Relaxed structures: Y2Sc2InN5

Films of Y2Sc2InN5 with (100) faces were cut to different thicknesses. Each has the bulk's composition, and bare surfaces. Indices refer to the conventional cell of the ordered crystal (C2/m). The in-plane lattice was held at the bulk's, and all atoms relaxed.

The (100) surface of Y2Sc2InN5 (C2/m), 4.7 Å film, relaxed in LDA (Quantum ESPRESSO):
10
Lattice="8.0409 0 0 0 3.2778 0 0 0 16.8281" pbc="T T F"
Y 3.9 1.639 6.644
N 0.009 1.639 6.951
N 5.012 0 7.337
Sc 0.98 0 7.529
N 2.577 1.639 8.414
In 6.598 1.639 8.414
Sc 4.174 0 9.3
N 0.143 0 9.491
N 5.145 1.639 9.877
Y 1.255 1.639 10.184

The (100) surface of Y2Sc2InN5 (C2/m), 9.4 Å film, relaxed in LDA (Quantum ESPRESSO):
20
Lattice="8.0409 0 0 0 3.2778 0 0 0 21.5376" pbc="T T F"
Y 4.035 1.639 6.709
N 0.207 1.639 6.801
Sc 1.057 0 7.543
N 5.132 0 7.522
In 6.689 1.639 8.237
N 2.717 1.639 8.387
Sc 3.866 0 9.416
N 7.916 0 9.357
Y 1.233 1.639 10.348
N 5.093 1.639 10.349
N 2.638 0 11.189
Y 6.499 0 11.19
Sc 3.866 1.639 12.122
N 7.857 1.639 12.18
N 5.015 0 13.151
In 1.042 0 13.301
N 2.6 1.639 14.016
Sc 6.675 1.639 13.995
N 7.524 0 14.737
Y 3.697 0 14.829

The (100) surface of Y2Sc2InN5 (C2/m), 14.1 Å film, relaxed in LDA (Quantum ESPRESSO):
30
Lattice="8.0409 0 0 0 3.2778 0 0 0 26.2471" pbc="T T F"
Y 4.016 1.639 6.714
N 0.154 1.639 6.82
Sc 1.024 0 7.533
N 5.108 0 7.527
In 6.65 1.639 8.272
N 2.691 1.639 8.388
Sc 3.865 0 9.429
N 7.924 0 9.373
Y 1.219 1.639 10.312
N 5.083 1.639 10.333
N 2.636 0 11.207
Y 6.488 0 11.214
Sc 3.85 1.639 12.179
N 7.833 1.639 12.245
In 1.134 0 13.124
N 5.154 0 13.124
N 2.476 1.639 14.002
Sc 6.458 1.639 14.068
Y 3.821 0 15.033
N 7.673 0 15.04
Y 1.049 1.639 15.935
N 5.225 1.639 15.914
Sc 6.444 0 16.818
N 2.385 0 16.874
N 7.618 1.639 17.859
In 3.659 1.639 17.975
Sc 1.244 0 18.714
N 5.201 0 18.72
N 2.114 1.639 19.427
Y 6.293 1.639 19.533

The (100) surface of Y2Sc2InN5 (C2/m), 18.8 Å film, relaxed in LDA (Quantum ESPRESSO):
40
Lattice="8.0409 0 0 0 3.2778 0 0 0 30.9566" pbc="T T F"
Y 4.021 1.639 6.714
N 0.156 1.639 6.821
Sc 1.026 0 7.534
N 5.112 0 7.529
In 6.653 1.639 8.277
N 2.695 1.639 8.389
Sc 3.868 0 9.427
N 7.926 0 9.373
Y 1.223 1.639 10.315
N 5.088 1.639 10.335
N 2.638 0 11.206
Y 6.492 0 11.22
Sc 3.858 1.639 12.17
N 7.839 1.639 12.245
In 1.127 0 13.131
N 5.148 0 13.123
N 2.487 1.639 14.006
Sc 6.467 1.639 14.086
Y 3.81 0 15.003
N 7.66 0 15.036
N 5.226 1.639 15.92
Y 1.035 1.639 15.954
Sc 6.419 0 16.871
N 2.358 0 16.951
In 3.718 1.639 17.826
N 7.738 1.639 17.834
N 5.047 0 18.712
Sc 0.987 0 18.786
Y 6.394 1.639 19.736
N 2.207 1.639 19.75
Y 3.623 0 20.642
N 7.798 0 20.622
Sc 0.977 1.639 21.529
N 4.96 1.639 21.583
N 2.15 0 22.568
In 6.233 0 22.679
Sc 3.819 1.639 23.423
N 7.774 1.639 23.428
N 4.689 0 24.136
Y 0.824 0 24.243
